Monoclinic MnGaNbO5 from first principles

The starting structure is that of CaAlTaO5 (C2/c), with Ca replaced by Mn, Ta replaced by Nb, and Al replaced by Ga.

VASP relaxed the atoms and the lattice in PBE+U, with PBE PAW potentials (O, Mn_pv, Ga_d, Nb_pv), a 520 eV cutoff, Gaussian smearing of 0.05 eV, U = 3.9 eV on Mn d and 5×5×3 k-points along the computed cell's own vectors. r2SCAN was run once at that geometry, with no U, from the same starting spins. The spins are collinear and spin–orbit coupling is left out, so no moment has an orbital part. An atom's moment is the part within a sphere round it, so the atoms' moments needn't add up to the cell's. In a test, such moments on V to Ni lay typically 0.2 to 0.4 μB from measured ordered moments. In a test, a search of spin orders like the one below ended with antiparallel spins for three in four known antiferromagnets, and with parallel ones for seven in eight ferromagnets.

Computing times, on virtual CPUs of a shared Intel Xeon server
Method | k-points | Work | Runs | Total CPU time
PBE+U (VASP) | 5×5×3 | 1 cell of 16 atoms, relaxed | 6 | 97 min
r2SCAN (VASP) | 5×5×3 | 1 cell of 16 atoms, fixed geometry | 1 | 44 min
A total includes any relaxation, mostly from another method's geometry, and further runs for band edges, spin states, other properties or references, whose cells and meshes can differ.

A machine-learned potential finds that the relaxed structure, once disturbed, distorts and gains about 50 meV per atom or more. The PBE+U formation energy is against the pure elements, each relaxed by the same method but with no U on Mn. It includes the fitted corrections of Wang et al. (2021) that the Materials Project uses: −0.687 eV for each O and −1.668 eV for each Mn. In a test on known compounds, such values lay typically 0.05 eV per atom from measured enthalpies, and over 0.18 in one case of ten. It doesn't show whether the crystal is stable against other compounds.

Property | Method and value
Net spin moment of the 16-atom cell | PBE+U gives 0.00 μB, r2SCAN gives 0.00 μB
Formation energy | PBE+U gives −2.482 eV/atom
Volume | PBE+U gives 12.82 Å³ per atom

In PBE+U the state given has antiparallel spins that cancel, and a gap at the computed k-points. Its spins started with sizes of 5 μB on Mn. The crystal was first relaxed from a start with parallel spins, and one other pattern of signs was then tried at that geometry. That lay 2 meV per atom of Mn below the first state, so it was relaxed in its turn and is the one given. The first had parallel spins, with a net moment of 10.00 μB for this cell. So small a difference leaves the true order open. The relaxation kept the symmetry of the atoms and their starting spins. Any distortions of under 0.02 Å were then averaged out.

The crystal is monoclinic (C2/c). Its 16-atom cell in extended XYZ format, in Å:
16
Lattice="3.2059 -4.6502 -0.0138 3.2059 4.6502 -0.0138 -2.9239 0 6.8933" pbc="T T T"
O 2.475 3.864 1.71
O 1.013 -3.864 5.156
O -0.264 2.912 5.944
O 2.29 2.912 4.368
O 3.752 -2.912 0.922
O 1.198 -2.912 2.497
O 1.807 -0.68 0.41
O 3.143 -0.68 3.009
O 1.681 0.68 6.456
O 0.345 0.68 3.857
Mn 2.475 1.666 1.71
Mn 1.013 -1.666 5.156
Ga 2.475 -1.798 1.71
Ga 1.013 1.798 5.156
Nb -1.462 0 3.447
Nb 0 0 0

Spin moments in μB, in the same order of atoms:
PBE+U: 0.01 −0.01 0.00 0.00 0.00 0.00 0.01 0.01 −0.01 −0.01 4.63 −4.63 0.00 0.00 0.00 0.00
r2SCAN: 0.02 −0.02 −0.01 −0.01 0.01 0.01 0.02 0.02 −0.02 −0.02 4.56 −4.56 0.01 −0.01 0.00 0.00